Relaxed structures: Hf4ZrO10

Hydrostatic pressure was applied to Hf4ZrO10. The atoms and the lattice relaxed at each pressure.

Hf4ZrO10 (C2/m), at 2.5 GPa, relaxed in PBEsol (VASP):
{"group": "C2/m", "cell": {"a": 11.759, "b": 3.546, "c": 8.685, "beta": 119.5}, "sites": [["Hf", "4i", 0.1002, 0, 0.401], ["Hf", "4i", 0.1997, 0.5, 0.7996], ["O", "4i", 0.0006, 0.5, 0.7486], ["O", "4i", 0.1002, 0, 0.6495], ["O", "4i", 0.101, 0, 0.152], ["O", "4i", 0.1999, 0.5, 0.5494], ["O", "4i", 0.2013, 0.5, 0.0505], ["Zr", "2b", 0, 0.5, 0]]}

Hf4ZrO10 (C2/m), at 5 GPa, relaxed in PBEsol (VASP):
{"group": "C2/m", "cell": {"a": 11.725, "b": 3.535, "c": 8.66, "beta": 119.5}, "sites": [["Hf", "4i", 0.1002, 0, 0.401], ["Hf", "4i", 0.1997, 0.5, 0.7996], ["O", "4i", 0.0006, 0.5, 0.7486], ["O", "4i", 0.1002, 0, 0.6495], ["O", "4i", 0.101, 0, 0.152], ["O", "4i", 0.1999, 0.5, 0.5494], ["O", "4i", 0.2013, 0.5, 0.0504], ["Zr", "2b", 0, 0.5, 0]]}

Hf4ZrO10 (C2/m), at 10 GPa, relaxed in PBEsol (VASP):
{"group": "C2/m", "cell": {"a": 11.66, "b": 3.516, "c": 8.612, "beta": 119.5}, "sites": [["Hf", "4i", 0.1002, 0, 0.4009], ["Hf", "4i", 0.1997, 0.5, 0.7996], ["O", "4i", 0.0005, 0.5, 0.7486], ["O", "4i", 0.1002, 0, 0.6496], ["O", "4i", 0.101, 0, 0.1519], ["O", "4i", 0.1999, 0.5, 0.5495], ["O", "4i", 0.2013, 0.5, 0.0504], ["Zr", "2b", 0, 0.5, 0]]}
